Crystal record: Sr6Ir3ZnCd2 (Cm)

Sr6Ir3ZnCd2 was modelled from Sr2IrZn (R3m) by replacing 66.7% of the Zn by Cd in an ordered pattern.

The DFT code relaxed the cell in PBEsol, with the DFT code's soft PAW datasets, plane waves to 420 eV, Gaussian smearing of 0.1 eV. A copy was also relaxed with the hybrid HSE06 and the machine-learned potential MACE-MPA-0.

Computing times, on virtual CPUs of a shared AMD EPYC server
Method | k-points | One run
PBEsol | 5×5×4 | 1.9 min on 1 CPU
r2SCAN | 5×5×4 | 88 s on 2 CPUs
HSE06 | 5×5×4 | 2 min on 8 CPUs
MACE-MPA-0 | n/a | under 1 s on 1 CPU
One run is the wall time to compute the 12-atom cell from scratch, at fixed geometry with those k-points, plus any analysis of its bands, orbitals and charges, which differs between methods.

HSE06 tends to make a metal's bands too wide and its moments too large, so a GGA is often nearer to measurement. The density of states is a broadened average over interpolated bands, and can be 20% or more from the value at the Fermi level itself.

data_Sr6Ir3ZnCd2
_symmetry_space_group_name_H-M 'Cm'
_symmetry_Int_Tables_number 8
_cell_length_a 7.803
_cell_length_b 13.494
_cell_length_c 8.053
_cell_angle_alpha 90
_cell_angle_beta 108.94
_cell_angle_gamma 90
loop_
_atom_site_label
_atom_site_fract_x
_atom_site_fract_y
_atom_site_fract_z
Cd1 0.4166 0.1667 0.7498
Zn1 0.9174 0 0.7519
Sr1 0.1636 0.1628 0.0014
Sr2 0.6744 0 0.0002
Sr3 0.5091 0 0.5007
Sr4 0.4956 0.3379 0.501
Ir1 0.2584 0.3411 0.7521
Ir2 0.2351 0 0.7524

At 0 K, PBEsol finds no imaginary vibration at the zone centre.

Property | PBEsol | HSE06 | MACE-MPA-0
Formation energy (eV/atom) | −0.164 | −0.199 | −0.213
Volume per atom (Å³) | 33.42 | 35.21 | 35.17
Bulk modulus (GPa) | 24 | n/a | 22
Density of states within 0.4 eV of E_F (states/eV per atom) | 0.61 | 0.52 | n/a
Shear modulus (GPa) | 8 | n/a | 9
Debye temperature from elasticity (K) | 123 | n/a | 132

It has no band gap in PBEsol. It has none in HSE06 either.